Crystal record: Co3N4 (Fd-3m)

Co3N4 was derived from Co3O4 (Fd-3m) by replacing O by N.

How was it computed?
Structure relaxed by PBE in the program VASP. Also run on that structure: SCAN (VASP).

Computing times, on virtual CPUs of a shared server
Method | k-points | One run
PBE (VASP) | 7×7×7 | 1.9 min on 1 CPU
SCAN (VASP) | 7×7×7 | 8.7 min on 2 CPUs
One run is the wall time to compute the 14-atom cell from scratch, at fixed geometry with those k-points, plus any analysis of its bands, orbitals and charges, which differs between methods.

A machine-learned potential finds that this structure, once disturbed, distorts and gains at least 6 meV per atom. The density of states is a broadened average over interpolated bands, and can be 20% or more from the value at the Fermi level itself. The properties listed below are for a state with no moment on Co.

Where are the atoms?
The crystal is cubic, Fd-3m (No. 227, origin choice 1), with a = 7.898 Å. Its sites are N 32e (0.131, 0.131, 0.369); Co 16c (0.125, 0.125, 0.125), 8b (0, 0, 1/2).

What does the calculation predict?
Formation energy (eV/atom): PBE gives 0.389
Volume per atom (Å³): PBE gives 8.80
Density of states within 0.4 eV of E_F (states/eV per atom): PBE gives 0.76, SCAN gives 0.56

It has no band gap in PBE, and the states at the Fermi level are mainly Co d.

What is known of its stability?
In PBE it is unstable against its elements.